Crystal record: Mo4W3Al (Pmmm)

This crystal was built from Ta4W3Al (Pmmm) by replacing Ta by Mo.

r2SCAN: meta-GGA DFT, gave the structure
HSE06: hybrid DFT, relaxed for itself
PBEsol: plane-wave DFT, relaxed for itself

Computing times, on virtual CPUs of a shared AMD EPYC server
Method | k-points | One run
r2SCAN | 11×8×4 | 62 s on 1 CPU
PBEsol | 11×8×4 | 46 s on 1 CPU
r2SCAN+SOC | 11×8×4 | 63 s on 2 CPUs
HSE06 | 9×7×3 | 34 s on 4 CPUs
One run is the wall time to compute the 8-atom cell from scratch, at fixed geometry with those k-points, plus any analysis of its bands, orbitals and charges, which differs between methods.

The resistivity is only the part that phonons cause in a perfect, ordered crystal, by the Boltzmann equation with harmonic phonons and no thermal expansion. In tests, half of 74 compounds measured 1.1 to 2 times r2SCAN's value, or 1.2 to 2.1 times PBEsol's, in part from their defects. A quarter measured more, carbides often several times as much, and a few about a third less than was computed. Spin-orbit coupling is left out, and can matter with W: in tests with Ta, W, Re, Ir and Pt, leaving it out put the resistivity 4 to 36% low. The mean over directions is the inverse of the mean conductivity, and is near a polycrystal's value. HSE06 tends to make a metal's bands too wide and its moments too large, so a GGA is often nearer to measurement.

The crystal is orthorhombic (Pmmm). Its primitive cell in extended XYZ format, in Å:
8
Lattice="3.1707 0 0 0 4.4439 0 0 0 8.8602" pbc="T T T"
Al 1.585 2.222 4.43
Mo 0 0 0
Mo 0 0 4.43
Mo 0 2.222 2.18
Mo 0 2.222 6.68
W 1.585 2.222 0
W 1.585 0 2.268
W 1.585 0 6.593

Property | Method and value
Formation energy (eV/atom) | r2SCAN gives −0.019, HSE06 gives −0.004, PBEsol gives −0.018
Volume per atom (Å³) | r2SCAN gives 15.61, HSE06 gives 15.45, PBEsol gives 15.35
Resistivity from phonons at 300 K (mean over directions), in μΩ cm | r2SCAN gives 29.0, PBEsol gives 25.1
Bulk modulus (GPa) | PBEsol gives 266

It has no band gap in r2SCAN, and the states at the Fermi level are mainly Mo d. It has none in HSE06 either.

At 0 K, r2SCAN finds no imaginary vibration in a supercell of 192 atoms.